Relaxed structures: TiSe2

In TiSe2, one Ti atom in 9 was replaced by Zr, Sn or La. All runs used one cell of 27 atoms, in which the atoms and the lattice relaxed.

Zr substituting for Ti in TiSe2 (P-3m1), 1 in 9, relaxed in r2SCAN+D3(BJ) (VASP):
{"group": "R-3m", "cell": {"a": 10.698, "c": 18.171}, "sites": [["Se", "18h", 0.1015, 0.5507, 0.5813], ["Se", "18h", 0.1106, 0.2212, 0.2502], ["Se", "18h", 0.1111, 0.2221, 0.5831], ["Ti", "6c", 0, 0, 0.3346], ["Ti", "18f", 0, 0.3357, 0], ["Zr", "3a", 0, 0, 0]]}

Zr substituting for Ti in TiSe2 (P-3m1), 1 in 9, relaxed in rev-vdW-DF2 (VASP):
{"group": "R-3m", "cell": {"a": 10.647, "c": 18.028}, "sites": [["Se", "18h", 0.1016, 0.5508, 0.5791], ["Se", "18h", 0.1107, 0.2214, 0.2479], ["Se", "18h", 0.111, 0.222, 0.5811], ["Ti", "6c", 0, 0, 0.3342], ["Ti", "18f", 0, 0.3357, 0], ["Zr", "3a", 0, 0, 0]]}

Sn substituting for Ti in TiSe2 (P-3m1), 1 in 9, relaxed in r2SCAN+D3(BJ) (VASP):
{"group": "R-3m", "cell": {"a": 10.756, "c": 18.144}, "sites": [["Se", "18h", 0.0984, 0.5492, 0.5822], ["Se", "18h", 0.11, 0.2199, 0.2501], ["Se", "18h", 0.1109, 0.5555, 0.2496], ["Sn", "3a", 0, 0, 0], ["Ti", "6c", 0, 0, 0.3364], ["Ti", "18f", 0, 0.3387, 0]]}

Sn substituting for Ti in TiSe2 (P-3m1), 1 in 9, relaxed in rev-vdW-DF2 (VASP):
{"group": "R-3m", "cell": {"a": 10.741, "c": 17.918}, "sites": [["Se", "18h", 0.095, 0.5475, 0.5801], ["Se", "18h", 0.1098, 0.2197, 0.2474], ["Se", "18h", 0.111, 0.222, 0.5809], ["Sn", "3a", 0, 0, 0], ["Ti", "6c", 0, 0, 0.3357], ["Ti", "18f", 0, 0.3398, 0]]}

La substituting for Ti in TiSe2 (P-3m1), 1 in 9, relaxed in r2SCAN+D3(BJ) (VASP):
{"group": "R3m", "cell": {"a": 10.931, "c": 17.886}, "sites": [["La", "3a", 0, 0, 0.96], ["Se", "9b", 0.0521, 0.526, 0.5772], ["Se", "9b", 0.108, 0.2159, 0.256], ["Se", "9b", 0.1106, 0.2212, 0.5868], ["Se", "9b", 0.219, 0.1095, 0.7541], ["Se", "9b", 0.2213, 0.4427, 0.0897], ["Se", "9b", 0.2218, 0.4436, 0.7446], ["Ti", "3a", 0, 0, 0.3436], ["Ti", "3a", 0, 0, 0.6667], ["Ti", "18c", 0.0006, 0.3385, 0.0046]]}

La substituting for Ti in TiSe2 (P-3m1), 1 in 9, relaxed in rev-vdW-DF2 (VASP):
{"group": "R3m", "cell": {"a": 10.893, "c": 17.831}, "sites": [["La", "3a", 0, 0, 0.959], ["Se", "9b", 0.0513, 0.5256, 0.5743], ["Se", "9b", 0.1078, 0.2156, 0.2525], ["Se", "9b", 0.1107, 0.2214, 0.5839], ["Se", "9b", 0.2189, 0.1094, 0.7546], ["Se", "9b", 0.2215, 0.443, 0.0897], ["Se", "9b", 0.222, 0.444, 0.7448], ["Ti", "3a", 0, 0, 0.3418], ["Ti", "3a", 0, 0, 0.6652], ["Ti", "18c", 0.0005, 0.3391, 0.0034]]}
